Relaxed structures: Ca2Nb2O7

In Ca2Nb2O7, every Ca atom was replaced by Cd or Pb. Each began in the structure of Ca2Nb2O7, and the atoms and the lattice relaxed within its symmetry.

Ca2Nb2O7 (C2/m), relaxed in HSE06 (VASP):
{"group": "C2/m", "cell": {"a": 6.749, "b": 9.712, "c": 5.486, "beta": 101.16}, "sites": [["Ca", "4g", 0, 0.3128, 0], ["Nb", "4i", 0.2473, 0.5, 0.608], ["O", "2c", 0, 0, 0.5], ["O", "4i", 0.0681, 0.5, 0.2937], ["O", "8j", 0.2279, 0.1569, 0.2071]]}

Cd2Nb2O7 (C2/m), relaxed in PBEsol (VASP):
{"group": "C2/m", "cell": {"a": 6.778, "b": 9.332, "c": 5.435, "beta": 100.91}, "sites": [["Cd", "4g", 0, 0.3096, 0], ["Nb", "4i", 0.2473, 0.5, 0.6023], ["O", "2c", 0, 0, 0.5], ["O", "4i", 0.066, 0.5, 0.289], ["O", "8j", 0.2324, 0.1656, 0.2117]]}

Pb2Nb2O7 (C2/m), relaxed in HSE06 (VASP):
{"group": "C2/m", "cell": {"a": 6.769, "b": 10.37, "c": 5.814, "beta": 102.42}, "sites": [["Nb", "4i", 0.2499, 0.5, 0.6066], ["O", "2c", 0, 0, 0.5], ["O", "4i", 0.0656, 0.5, 0.3101], ["O", "8j", 0.2203, 0.1479, 0.2173], ["Pb", "4g", 0, 0.313, 0]]}

Pb2Nb2O7 (C2/m), relaxed in PBEsol (VASP):
{"group": "C2/m", "cell": {"a": 6.731, "b": 10.301, "c": 5.815, "beta": 102.3}, "sites": [["Nb", "4i", 0.2483, 0.5, 0.6078], ["O", "2c", 0, 0, 0.5], ["O", "4i", 0.0632, 0.5, 0.3079], ["O", "8j", 0.2196, 0.1501, 0.2154], ["Pb", "4g", 0, 0.3141, 0]]}

Pb2Nb2O7 (C2/m), relaxed in r2SCAN (VASP):
{"group": "C2/m", "cell": {"a": 6.811, "b": 10.357, "c": 5.804, "beta": 102.52}, "sites": [["Nb", "4i", 0.25, 0, 0.3942], ["O", "2c", 0, 0, 0.5], ["O", "4i", 0.0648, 0.5, 0.3079], ["O", "8j", 0.2213, 0.1493, 0.2172], ["Pb", "4g", 0, 0.3131, 0]]}

Cd2Nb2O7 (C2/m), held on the lattice of Ca2Nb2O7, relaxed in HSE06 (VASP):
{"group": "C2/m", "cell": {"a": 6.752, "b": 9.711, "c": 5.485, "beta": 101.2}, "sites": [["Cd", "4g", 0, 0.3111, 0], ["Nb", "4i", 0.249, 0.5, 0.6094], ["O", "2c", 0, 0, 0.5], ["O", "4i", 0.0696, 0.5, 0.2956], ["O", "8j", 0.2286, 0.158, 0.2047]]}

Cd2Nb2O7 (C2/m), held on the lattice of Ca2Nb2O7, relaxed in PBEsol (VASP):
{"group": "C2/m", "cell": {"a": 6.735, "b": 9.646, "c": 5.465, "beta": 100.94}, "sites": [["Cd", "4g", 0, 0.3111, 0], ["Nb", "4i", 0.2477, 0.5, 0.6089], ["O", "2c", 0, 0, 0.5], ["O", "4i", 0.0681, 0.5, 0.2925], ["O", "8j", 0.2296, 0.1605, 0.2046]]}

Cd2Nb2O7 (C2/m), held on the lattice of Ca2Nb2O7, relaxed in r2SCAN (VASP):
{"group": "C2/m", "cell": {"a": 6.799, "b": 9.666, "c": 5.479, "beta": 101.04}, "sites": [["Cd", "4g", 0, 0.3111, 0], ["Nb", "4i", 0.2488, 0.5, 0.6077], ["O", "2c", 0, 0, 0.5], ["O", "4i", 0.0691, 0.5, 0.2928], ["O", "8j", 0.2299, 0.16, 0.2054]]}
